Relaxed structures: CaSiO3

In CaSiO3, one Si atom in 6 (site 1 of 2) was replaced by Se or Nb. All runs used one cell of 30 atoms, in which the atoms and the lattice relaxed.

Se substituting for Si (site 1 of 2) in CaSiO3 (C2/c), 1 in 6, relaxed in HSE06:
30
Lattice="5.9029 -3.3457 -0.0111 5.9029 3.3457 -0.0111 -3.8265 0 10.193" pbc="T T T"
O 4.889 2.654 0.728
O 7.051 -0.567 1.041
O 2.767 -0.551 1.175
O 4.946 -0.833 2.537
Si 6.475 -0.203 2.488
O 6.31 1.49 2.488
Se 4.946 2.654 2.537
Si 3.418 -0.203 2.586
O 3.583 1.49 2.586
O 7.125 -0.551 3.9
O 2.842 -0.567 4.033
O 5.004 2.654 4.346
Ca 6.939 1.602 5.123
Ca 2.956 1.694 5.113
Ca 5.009 -1.777 5.175
O 3.082 -3.008 6.195
O 5.179 0.496 6.176
O 0.896 0.722 6.238
O 1.702 -1.361 7.541
Si 3.033 -2.338 7.634
Si 1.499 0.282 7.641
Si 4.567 0.282 7.626
O 3.033 0.919 7.634
O 4.365 -1.361 7.726
O 5.17 0.722 9.029
O 2.984 -3.008 9.072
O 0.887 0.496 9.091
Ca 1.057 -1.777 10.092
Ca -0.873 1.602 10.144
Ca 3.11 1.694 10.154

Se substituting for Si (site 1 of 2) in CaSiO3 (C2/c), 1 in 6, relaxed in PBEsol:
30
Lattice="5.8723 -3.3288 -0.0136 5.8723 3.3288 -0.0136 -3.811 0 10.1413" pbc="T T T"
O 4.864 2.672 0.699
O 7.016 -0.585 1.009
O 2.745 -0.572 1.145
O 4.92 -0.867 2.522
Si 6.453 -0.219 2.473
O 6.312 1.479 2.476
Se 4.92 2.672 2.522
Si 3.386 -0.219 2.571
O 3.527 1.479 2.567
O 7.095 -0.572 3.899
O 2.823 -0.585 4.034
O 4.975 2.672 4.344
Ca 4.971 -1.745 5.142
Ca 6.909 1.592 5.087
Ca 2.941 1.674 5.083
O 3.047 -2.999 6.14
O 5.152 0.51 6.114
O 0.878 0.725 6.187
O 1.667 -1.363 7.514
Si 3.014 -2.337 7.592
Si 1.475 0.292 7.604
Si 4.553 0.292 7.58
O 3.014 0.941 7.592
O 4.361 -1.363 7.67
O 2.981 -2.999 9.045
O 5.15 0.725 8.998
O 0.876 0.51 9.071
Ca 1.057 -1.745 10.043
Ca -0.881 1.592 10.098
Ca 3.087 1.674 10.101

Se substituting for Si (site 1 of 2) in CaSiO3 (C2/c), 1 in 6, relaxed in r2SCAN:
30
Lattice="5.8815 -3.3372 -0.0138 5.8815 3.3372 -0.0138 -3.8172 0 10.1636" pbc="T T T"
O 4.874 2.662 0.713
O 7.023 -0.579 1.025
O 2.752 -0.569 1.162
O 4.927 -0.836 2.527
Si 6.458 -0.208 2.478
O 6.308 1.483 2.484
Se 4.927 2.67 2.527
Si 3.397 -0.208 2.576
O 3.546 1.483 2.57
O 7.103 -0.569 3.892
O 2.831 -0.579 4.029
O 4.981 2.662 4.341
Ca 4.982 -1.754 5.143
Ca 6.922 1.596 5.103
Ca 2.945 1.678 5.099
O 5.158 0.508 6.142
O 3.053 -3.005 6.168
O 0.88 0.72 6.214
O 1.685 -1.359 7.531
Si 3.019 -2.337 7.609
Si 1.483 0.286 7.621
Si 4.554 0.286 7.597
O 3.019 0.925 7.609
O 4.352 -1.359 7.686
O 5.157 0.72 9.004
O 2.984 -3.005 9.05
O 0.88 0.508 9.076
Ca 1.056 -1.754 10.074
Ca -0.885 1.596 10.115
Ca 3.093 1.678 10.118

Se substituting for Si (site 1 of 2) in CaSiO3 (C2/c), 1 in 6, relaxed in r2SCAN+rVV10:
30
Lattice="5.8486 -3.32 -0.0164 5.8486 3.32 -0.0164 -3.8004 0 10.1456" pbc="T T T"
O 4.847 2.651 0.71
O 6.983 -0.582 1.015
O 2.729 -0.573 1.155
O 4.898 -0.838 2.52
Si 6.427 -0.209 2.472
O 6.281 1.48 2.48
Se 4.898 2.667 2.52
Si 3.37 -0.209 2.568
O 3.516 1.48 2.56
O 7.068 -0.573 3.885
O 2.814 -0.582 4.025
O 4.949 2.651 4.33
Ca 4.943 -1.737 5.119
Ca 6.886 1.588 5.09
Ca 2.931 1.659 5.092
O 3.03 -2.993 6.149
O 5.124 0.511 6.12
O 0.864 0.718 6.198
O 1.663 -1.355 7.518
Si 2.998 -2.331 7.593
Si 1.464 0.288 7.606
Si 4.533 0.288 7.58
O 2.998 0.928 7.593
O 4.333 -1.355 7.668
O 2.966 -2.993 9.036
O 5.133 0.718 8.987
O 0.873 0.511 9.066
Ca 1.053 -1.737 10.066
Ca -0.889 1.588 10.095
Ca 3.065 1.659 10.094

Nb substituting for Si (site 1 of 2) in CaSiO3 (C2/c), 1 in 6, spin-polarized, relaxed in HSE06:
30
Lattice="5.9555 -3.4656 -0.0115 5.9555 3.4656 -0.0115 -3.8612 0 10.0202" pbc="T T T"
O 11.106 -0.245 0.756
O 7.061 -0.629 0.962
O 2.803 -0.948 1.178
O 3.596 1.228 2.292
O 4.99 -1.057 2.494
Si 3.448 -0.393 2.529
Si 6.532 -0.393 2.458
Nb 4.99 2.619 2.494
O 6.384 1.228 2.695
O 7.177 -0.948 3.809
O 2.919 -0.629 4.026
O -1.126 -0.245 4.231
Ca 5.197 -1.65 5.039
Ca 1.103 -1.699 5.056
Ca 2.949 1.806 5.076
O 5.206 0.721 6.003
O 8.709 0.374 6.121
O 0.906 0.612 6.157
O 4.351 -1.322 7.292
Si 4.588 0.32 7.418
Si 3.06 -2.361 7.504
O 3.06 0.982 7.504
Si 1.531 0.32 7.589
O 1.768 -1.322 7.715
O 5.213 0.612 8.85
O -2.589 0.374 8.886
O 0.913 0.721 9.004
Ca 3.17 1.806 9.931
Ca 0.922 -1.65 9.968
Ca 5.017 -1.699 9.951

Nb substituting for Si (site 1 of 2) in CaSiO3 (C2/c), 1 in 6, spin-polarized, relaxed in PBEsol:
30
Lattice="5.9739 -3.3981 -0.0026 5.9739 3.3981 -0.0026 -3.8581 0 9.9613" pbc="T T T"
O 4.998 3.004 0.741
O 7.098 -0.682 0.952
O 2.867 -0.74 1.09
Si 6.605 -0.294 2.438
O 5.009 -0.814 2.488
Si 3.413 -0.294 2.537
O 3.336 1.383 2.49
O 6.682 1.383 2.485
Nb 5.009 2.398 2.488
O 7.152 -0.74 3.885
O 2.921 -0.682 4.024
O 5.021 3.004 4.235
Ca 5.16 -1.665 5.011
Ca 7.092 1.65 5.039
Ca 2.925 1.725 5.028
O 8.889 0.338 6.046
O 5.238 0.645 5.974
O 0.929 0.672 6.088
O 4.416 -1.347 7.377
Si 4.623 0.313 7.415
Si 3.08 -2.356 7.468
Si 1.537 0.313 7.522
O 3.08 0.962 7.468
O 1.745 -1.347 7.56
O 5.232 0.672 8.848
O -2.728 0.338 8.891
O 0.922 0.645 8.962
Ca 1.001 -1.665 9.926
Ca -0.931 1.65 9.898
Ca 3.236 1.725 9.909

Nb substituting for Si (site 1 of 2) in CaSiO3 (C2/c), 1 in 6, spin-polarized, relaxed in r2SCAN:
30
Lattice="5.9746 -3.4201 -0.0013 5.9746 3.4201 -0.0013 -3.8565 0 9.9896" pbc="T T T"
O 10.966 -0.382 0.732
O 7.104 -0.703 0.973
O 2.859 -0.759 1.115
Si 6.599 -0.311 2.446
O 5.01 -0.825 2.496
Si 3.422 -0.311 2.546
O 3.386 1.351 2.502
O 6.635 1.351 2.49
Nb 5.01 2.466 2.496
O 7.162 -0.759 3.877
O 2.917 -0.703 4.02
O -0.945 -0.382 4.26
Ca 5.157 -1.676 5.04
Ca 2.936 1.745 5.048
Ca 7.085 1.664 5.051
O 5.226 0.645 5.997
O 8.897 0.353 6.082
O 0.927 0.686 6.131
O 4.404 -1.338 7.407
Si 4.619 0.315 7.435
Si 3.082 -2.354 7.491
Si 1.545 0.315 7.547
O 3.082 0.956 7.491
O 1.761 -1.338 7.575
O -2.733 0.353 8.899
O 5.237 0.686 8.85
O 0.938 0.645 8.984
Ca 1.008 -1.676 9.942
Ca -0.921 1.664 9.93
Ca 3.228 1.745 9.934

Nb substituting for Si (site 1 of 2) in CaSiO3 (C2/c), 1 in 6, spin-polarized, relaxed in r2SCAN+rVV10:
30
Lattice="5.8783 -3.42 -0.0161 5.8783 3.42 -0.0161 -3.8189 0 10.0385" pbc="T T T"
O 10.933 -0.24 0.718
O 6.95 -0.621 0.935
O 2.733 -0.957 1.193
O 3.572 1.205 2.289
O 4.924 -1.124 2.494
Si 3.396 -0.411 2.537
Si 6.451 -0.411 2.45
Nb 4.924 2.642 2.494
O 6.275 1.205 2.698
O 7.114 -0.957 3.794
O 2.897 -0.621 4.052
O -1.086 -0.24 4.269
Ca 1.069 -1.651 5.057
Ca 5.104 -1.603 5.05
Ca 2.94 1.758 5.082
O 5.139 0.724 6.006
O 8.606 0.357 6.112
O 0.874 0.626 6.155
O 4.312 -1.31 7.321
Si 4.539 0.332 7.436
Si 3.014 -2.348 7.513
O 3.014 0.995 7.513
Si 1.489 0.332 7.59
O 1.717 -1.31 7.705
O -2.578 0.357 8.914
O 5.155 0.626 8.871
O 0.89 0.724 9.019
Ca 3.088 1.758 9.944
Ca 4.959 -1.651 9.968
Ca 0.924 -1.603 9.975
